Relaxed structures: Ta3Co8Al

Hydrostatic pressure was applied to Ta3Co8Al. The atoms and the lattice relaxed at each pressure.

Ta3Co8Al (C2/m), relaxed in PBEsol (CP2K):
{"group": "C2/m", "cell": {"a": 8.69, "b": 5.265, "c": 6.703, "beta": 112.45}, "sites": [["Al", "2b", 0, 0.5, 0], ["Co", "4e", 0.25, 0.25, 0], ["Co", "4i", 0.2105, 0.5, 0.6717], ["Co", "8j", 0.0288, 0.266, 0.3276], ["Ta", "2a", 0, 0, 0], ["Ta", "4i", 0.2032, 0, 0.6408]]}

Ta3Co8Al (C2/m), at 1.5 GPa, relaxed in PBE (VASP):
{"group": "C2/m", "cell": {"a": 8.791, "b": 5.332, "c": 6.776, "beta": 112.4}, "sites": [["Al", "2b", 0, 0.5, 0], ["Co", "4e", 0.25, 0.25, 0], ["Co", "4i", 0.21, 0.5, 0.6719], ["Co", "8j", 0.0288, 0.2666, 0.3271], ["Ta", "2a", 0, 0, 0], ["Ta", "4i", 0.2027, 0, 0.6404]]}

Ta3Co8Al (C2/m), at 1.5 GPa, relaxed in PBEsol (CP2K):
{"group": "C2/m", "cell": {"a": 8.674, "b": 5.255, "c": 6.69, "beta": 112.45}, "sites": [["Al", "2b", 0, 0.5, 0], ["Co", "4e", 0.25, 0.25, 0], ["Co", "4i", 0.2105, 0.5, 0.6717], ["Co", "8j", 0.0288, 0.266, 0.3276], ["Ta", "2a", 0, 0, 0], ["Ta", "4i", 0.2033, 0, 0.641]]}

Ta3Co8Al (C2/m), at 3 GPa, relaxed in PBE (VASP):
{"group": "C2/m", "cell": {"a": 8.773, "b": 5.32, "c": 6.763, "beta": 112.41}, "sites": [["Al", "2b", 0, 0.5, 0], ["Co", "4e", 0.25, 0.25, 0], ["Co", "4i", 0.2101, 0.5, 0.6719], ["Co", "8j", 0.0288, 0.2666, 0.3271], ["Ta", "2a", 0, 0, 0], ["Ta", "4i", 0.2028, 0, 0.6406]]}

Ta3Co8Al (C2/m), at 3 GPa, relaxed in PBEsol (CP2K):
{"group": "C2/m", "cell": {"a": 8.658, "b": 5.245, "c": 6.679, "beta": 112.46}, "sites": [["Al", "2b", 0, 0.5, 0], ["Co", "4e", 0.25, 0.25, 0], ["Co", "4i", 0.2105, 0.5, 0.6717], ["Co", "8j", 0.0289, 0.266, 0.3276], ["Ta", "2a", 0, 0, 0], ["Ta", "4i", 0.2034, 0, 0.6412]]}

Ta3Co8Al (C2/m), at 4.5 GPa, relaxed in PBE (VASP):
{"group": "C2/m", "cell": {"a": 8.756, "b": 5.309, "c": 6.75, "beta": 112.42}, "sites": [["Al", "2b", 0, 0.5, 0], ["Co", "4e", 0.25, 0.25, 0], ["Co", "4i", 0.2101, 0.5, 0.6719], ["Co", "8j", 0.0288, 0.2666, 0.3271], ["Ta", "2a", 0, 0, 0], ["Ta", "4i", 0.2029, 0, 0.6408]]}

Ta3Co8Al (C2/m), at 4.5 GPa, relaxed in PBEsol (CP2K):
{"group": "C2/m", "cell": {"a": 8.643, "b": 5.235, "c": 6.668, "beta": 112.47}, "sites": [["Al", "2b", 0, 0.5, 0], ["Co", "4e", 0.25, 0.25, 0], ["Co", "4i", 0.2106, 0.5, 0.6717], ["Co", "8j", 0.0289, 0.266, 0.3276], ["Ta", "2a", 0, 0, 0], ["Ta", "4i", 0.2035, 0, 0.6414]]}
